Monoclinic Sr2SiCN4 from first principles

The starting structure is that of MgCN2 (R-3m), with Mg replaced by Sr and half of the C replaced by Si in one ordered arrangement.

Method
Structure relaxed by PBEsol in the program VASP. Also run on that structure: the hybrid HSE06@PBE (GPAW). Relaxed separately: the machine-learned potential MACE-MPA-0 and r2SCAN (VASP).

Computing times, on virtual CPUs of a shared Intel Xeon server
Method | k-points | One run
PBEsol (VASP) | 7×7×4 | not given
r2SCAN (VASP) | 7×7×4 | not given
HSE06@PBE (GPAW) | 4×4×3 | 4.9 min on 4 CPUs
MACE-MPA-0 | n/a | under 1 s on 1 CPU
One run is the wall time to compute the 8-atom cell from scratch, at fixed geometry with those k-points, plus any analysis of its bands, orbitals and charges, which differs between methods.

The formation energy's elemental references include diamond-cubic C.

Properties
Property | Method and value
Band gap (eV) | PBEsol gives 1.46, HSE06@PBE gives 2.66, r2SCAN gives 1.79
Formation energy (eV/atom) | PBEsol gives −0.700, MACE-MPA-0 gives −0.668, r2SCAN gives −0.820
Volume per atom (Å³) | PBEsol gives 17.68, MACE-MPA-0 gives 19.03, r2SCAN gives 18.22
Mean static permittivity | PBEsol gives 9.0
Bulk modulus (GPa) | PBEsol gives 43
Harmonic-mean electron mass (m_e) | PBEsol gives 0.570, r2SCAN gives 0.588

In PBEsol the gap is indirect; the valence edge is mainly N p.

Stability
At 0 K, PBEsol finds no imaginary vibration at the zone centre, though MACE-MPA-0 finds almost no stiffness against one strain.

Structure
The crystal is monoclinic (C2/m). Its primitive cell in fractional coordinates:
a, b, c = 5.995, 5.995, 6.623 Å; α, β, γ = 107.59°, 107.59°, 38.85°
C 0.5 0.5 0
N 0.1476 0.1476 0.5428
N 0.8524 0.8524 0.4572
N 0.6087 0.6087 0.9946
N 0.3913 0.3913 0.0054
Si 0 0 0.5
Sr 0.7635 0.7635 0.7633
Sr 0.2365 0.2365 0.2367

Sr has 6 N at 2.54 to 2.67 Å.